Crystal record: HfZrTi2Nb2N6 (C2)

This crystal was built from ZrTiNbN3 (Imm2; itself made from TiN by substitution) by replacing 50% of the Zr by Hf in an ordered pattern.

How was it computed?
We optimised the atoms and lattice with plane-wave r2SCAN in VASP, keeping the symmetry. For comparison we relaxed it with PBEsol (VASP) and the machine-learned potential PET-OMAD-S.

Computing times, on virtual CPUs of a shared Intel Xeon server
Method | k-points | One run
r2SCAN (VASP) | 7×6×7 | not given
r2SCAN (GPAW) | 7×6×7 | 14 min on 8 CPUs
PBEsol (VASP) | 7×6×7 | not given
SCAN (VASP) | 7×6×7 | not given
PET-OMAD-S | n/a | under 1 s on 1 CPU
One run is the wall time to compute the 12-atom cell from scratch, at fixed geometry with those k-points, plus any analysis of its bands, orbitals and charges, which differs between methods.

The density of states is a broadened average over interpolated bands, and can be 20% or more from the value at the Fermi level itself.

Where are the atoms?
The crystal is monoclinic (C2). Its primitive cell in POSCAR format:
HfZrTi2Nb2N6
1.0
3.1161 -4.3971 0
3.1134 4.3952 0
-1.558 2.1985 4.7082
N Ti Hf Zr Nb
6 2 1 1 2
Direct
0.7504 0.2547 0.9914
0.2409 0.7453 0.9914
0.0821 0.2532 0.6583
0.5762 0.7468 0.6583
0.4208 0.2515 0.3487
0.9279 0.7485 0.3487
0.3424 0 0.6848
0.8405 0.5 0.681
0.1653 0.5 0.3307
0.6643 0 0.3285
0.4953 0.5 0.9905
0.9939 0 0.9877

What does the calculation predict?
Property | r2SCAN | PBEsol | PET-OMAD-S
Formation energy (eV/atom) | −1.708 | −1.707 | −1.693
Volume per atom (Å³) | 10.74 | 10.51 | 10.51
Density of states within 0.4 eV of E_F (states/eV per atom) | 0.38 | 0.39 | n/a

It has no band gap in r2SCAN, and the states at the Fermi level are mainly Ti d and Nb d.

What is known of its stability?
At 0 K, PET-OMAD-S finds it unstable, with imaginary vibration at the zone centre (down to 153i cm⁻¹).